Trigonal CoBi2GeO6 from first principles

The starting structure is that of BiFeO3 (R3c), with Fe replaced by equal parts of Co and Ge in one ordered arrangement.

The geometry is from LDA (VASP, 520 eV cutoff) under symmetry constraints. Single-point runs followed with local-orbital LDA+U (GPAW; U = 3.3 eV on Co 3d) and r2SCAN (VASP). Values from the machine-learned potential PET-OMat-S follow a separate relaxation.

Computing times, on virtual CPUs of a shared server
Method | k-points | One run
LDA (VASP) | 7×7×7 | not given
LDA+U (GPAW) | 7×7×7 | 17 min on 2 CPUs
r2SCAN (VASP) | 7×7×7 | not given
PET-OMat-S | n/a | under 1 s on 1 CPU
One run is the wall time to compute the 10-atom cell from scratch, at fixed geometry with those k-points, plus any analysis of its bands, orbitals and charges, which differs between methods.

The density of states is a broadened average over interpolated bands, and can be 20% or more from the value at the Fermi level itself. LDA often misses the gap of magnetic compounds like this one. The spins were started parallel, and another order may lie lower.

The crystal is trigonal (R3). Its primitive cell in extended XYZ format, in Å:
10
Lattice="0 -3.1711 4.4142 2.7463 1.5856 4.4142 -2.7463 1.5856 4.4142" pbc="T T T"
O 1.305 1.952 6.04
O 1.038 -2.107 6.04
O -2.344 0.154 6.04
O 1.551 0.481 8.224
O -0.359 -1.583 8.224
O -1.192 1.102 8.224
Co 0 0 9.604
Ge 0 0 2.88
Bi 0 0 6.507
Bi 0 0 13.089

At 0 K, PET-OMat-S finds no imaginary vibration in a supercell of 80 atoms.

Formation energy (eV/atom): LDA gives −1.529
Spin moment per atom (μB): LDA gives 0.30, LDA+U gives 0.30, r2SCAN gives 0.30
Volume per atom (Å³): LDA gives 11.53, PET-OMat-S gives 12.67
Bulk modulus (GPa): PET-OMat-S gives 97
Density of states at E_F (states/eV per atom): LDA gives 0.62, LDA+U gives 0.49, r2SCAN gives 0.50

It has no band gap in LDA, and the states at the Fermi level are mainly Co d.